Relaxed structures: WMoO6

Biaxial strain was applied to WMoO6 in the (001) plane. Positive strain is tensile. The atoms and the rest of the lattice relaxed, so that the only stress is the imposed one.

WMoO6 (P4cc), -0.8% biaxial strain in the (001) plane, relaxed in PBEsol:
{"group": "P4cc", "cell": {"a": 5.158, "c": 7.999}, "sites": [["Mo", "2a", 0, 0, 0.2097], ["O", "2a", 0, 0, 0.4958], ["O", "2b", 0.5, 0.5, 0.0063], ["O", "8d", 0.1956, 0.3032, 0.7501], ["W", "2b", 0.5, 0.5, 0.2878]]}

WMoO6 (P4cc), -1.6% biaxial strain in the (001) plane, relaxed in PBEsol:
{"group": "P4cc", "cell": {"a": 5.116, "c": 8.032}, "sites": [["Mo", "2a", 0, 0, 0.2081], ["O", "2a", 0, 0, 0.4952], ["O", "2b", 0.5, 0.5, 0.0068], ["O", "8d", 0.1898, 0.309, 0.7501], ["W", "2b", 0.5, 0.5, 0.2894]]}

WMoO6 (P4cc), -2.4% biaxial strain in the (001) plane, relaxed in PBEsol:
{"group": "P4cc", "cell": {"a": 5.075, "c": 8.068}, "sites": [["Mo", "2a", 0, 0, 0.2064], ["O", "2a", 0, 0, 0.4947], ["O", "2b", 0.5, 0.5, 0.0073], ["O", "8d", 0.1849, 0.3138, 0.7501], ["W", "2b", 0.5, 0.5, 0.2912]]}

WMoO6 (P4cc), -2.4% biaxial strain in the (001) plane, other dimensions held, relaxed in PBEsol:
{"group": "P4cc", "cell": {"a": 5.075, "c": 7.975}, "sites": [["Mo", "2a", 0, 0, 0.2077], ["O", "2a", 0, 0, 0.4931], ["O", "2b", 0.5, 0.5, 0.0088], ["O", "8d", 0.1835, 0.3151, 0.7502], ["W", "2b", 0.5, 0.5, 0.2897]]}
